Tetragonal SnSiC from first principles

This crystal was modelled from GeSiC (I-4m2; itself made from Si by substitution) by replacing Ge by Sn.

r2SCAN: meta-GGA DFT (VASP), gave the structure
HSE06: hybrid DFT (VASP), at the r2SCAN geometry
PBEsol: plane-wave DFT (VASP), relaxed for itself
PET-OMat-S: machine-learned potential, relaxed for itself

Computing times, on virtual CPUs of a shared Intel Xeon server
Method | k-points | One run
r2SCAN (VASP) | 12×12×12 | 2.9 min on 2 CPUs
PBEsol (VASP) | 12×12×12 | 2.5 min on 1 CPU
LAK (VASP) | 12×12×12 | 5.3 min on 2 CPUs
HSE06 (VASP) | 12×12×12 | 1.7 h on 16 CPUs
PET-OMat-S | n/a | under 1 s on 1 CPU
One run is the wall time to compute the 6-atom cell from scratch, at fixed geometry with those k-points, plus any analysis of its bands, orbitals and charges, which differs between methods. HSE06 (VASP) takes its exact exchange from every second k-point along each axis.

The formation energy's elemental references include diamond-cubic C. HSE06 tends to make a metal's bands too wide and its moments too large, so a GGA is often nearer to measurement. The density of states is a broadened average over interpolated bands, and can be 20% or more from the value at the Fermi level itself.

Formation energy (eV/atom): r2SCAN gives 0.634, PBEsol gives 0.602, PET-OMat-S gives 0.594
Volume per atom (Å³): r2SCAN gives 16.79, PBEsol gives 16.65, PET-OMat-S gives 16.99
Bulk modulus (GPa): PET-OMat-S gives 97
Density of states within 0.4 eV of E_F (states/eV per atom): r2SCAN gives 0.29, HSE06 gives 0.21, PBEsol gives 0.41

It has no band gap in r2SCAN. It has none in HSE06 either. VdW-DF2 in the program VASP disagrees on the volume per atom, giving 18.65 Å³.

At 0 K, PET-OMat-S finds no imaginary vibration in a supercell of 24 atoms. In r2SCAN it is unstable against its elements.

The crystal is tetragonal (I-4m2). Its primitive cell in POSCAR format:
SnSiC
1.0
0 -3.5263 0
-3.5263 0 0
1.7632 -1.7632 -8.1025
C Si Sn
2 2 2
Direct
0.8315 0.1685 0.337
0.1685 0.8315 0.663
0.3879 0.1121 0.2241
0.1121 0.3879 0.7759
0.5 0.5 0
0.75 0.75 0.5